Hexagonal Tm2Mn3Ni9P7 from first principles

The starting structure is that of Y2Ni12P7 (P-6), with Y replaced by Tm, and the Ni on one of its sites replaced by Mn.

VASP relaxed the atoms and the lattice in PBE, with PBE PAW potentials (P, Mn_pv, Ni_pv, Tm_3), a 520 eV cutoff, Gaussian smearing of 0.1 eV and 4×4×8 k-points along the computed cell's own vectors. The spins are collinear and spin–orbit coupling is left out, so no moment has an orbital part. An atom's moment is the part within a sphere round it, so the atoms' moments needn't add up to the cell's. In a test, such moments on V to Ni lay typically 0.2 to 0.4 μB from measured ordered moments. In a test, a search of spin orders like the one below ended with antiparallel spins for three in four known antiferromagnets, and with parallel ones for seven in eight ferromagnets.

Computing times, on virtual CPUs of a shared Intel Xeon server
Method | k-points | Work | Runs | Total CPU time
PBE (VASP) | 4×4×8 | 1 cell of 21 atoms, relaxed | 7 | 8.1 h
A total includes any relaxation, mostly from another method's geometry, and further runs for band edges, spin states, other properties or references, whose cells and meshes can differ.

The 4f electrons of Tm are frozen in the core, as in Tm³⁺, so no computed moment includes theirs. By Hund's rules the free ion has 7 μB, from spin and orbit together, and a crystal's field can lower that. The PBE formation energy is against the pure elements, each relaxed by the same method, and has no fitted corrections. In a test on known compounds, such values lay typically 0.05 eV per atom from measured enthalpies, and over 0.18 in one case of ten. It doesn't show whether the crystal is stable against other compounds.

Net spin moment of the 21-atom cell, without the 4f electrons of Tm: PBE gives 0.61 μB
Formation energy: PBE gives −0.745 eV/atom
Volume: PBE gives 12.28 Å³ per atom

In PBE the state given has antiparallel spins that don't cancel, and no gap or one of under 0.1 eV. Its spins started with sizes of 4 μB on Mn. The crystal was first relaxed from a start with parallel spins, and one other pattern of signs was then tried at that geometry. That lay 4 meV per atom of Mn below the first state, so it was relaxed in its turn and is the one given. The first had parallel spins, with a net moment of 2.29 μB for this cell. So small a difference leaves the true order open. The relaxation kept the symmetry of the atoms and their starting spins. Any distortions of under 0.02 Å were then averaged out.

The crystal is hexagonal (P-6). Its 21-atom cell in fractional coordinates:
a, b, c = 9.142, 9.142, 3.563 Å; α, β, γ = 90°, 90°, 120°
P 0.2914 0.8772 0
P 0.5858 0.7086 0
P 0.1228 0.4142 0
P 0.407 0.2921 0.5
P 0.885 0.593 0.5
P 0.7079 0.115 0.5
P 0 0 0
Mn 0.0532 0.622 0
Mn 0.5688 0.9468 0
Mn 0.378 0.4312 0
Ni 0.2701 0.1098 0
Ni 0.8396 0.7299 0
Ni 0.8902 0.1604 0
Ni 0.4342 0.0525 0.5
Ni 0.6183 0.5658 0.5
Ni 0.9475 0.3817 0.5
Ni 0.0953 0.8676 0.5
Ni 0.7723 0.9047 0.5
Ni 0.1324 0.2277 0.5
Tm 0.6667 0.3333 0
Tm 0.3333 0.6667 0.5

Spin moments in μB, without the 4f electrons of Tm, in the same order of atoms:
PBE: −0.02 0.00 0.00 0.02 −0.02 −0.02 0.00 0.89 0.85 −1.06 0.00 −0.01 0.02 0.00 −0.02 −0.01 −0.02 −0.01 0.00 0.01 −0.01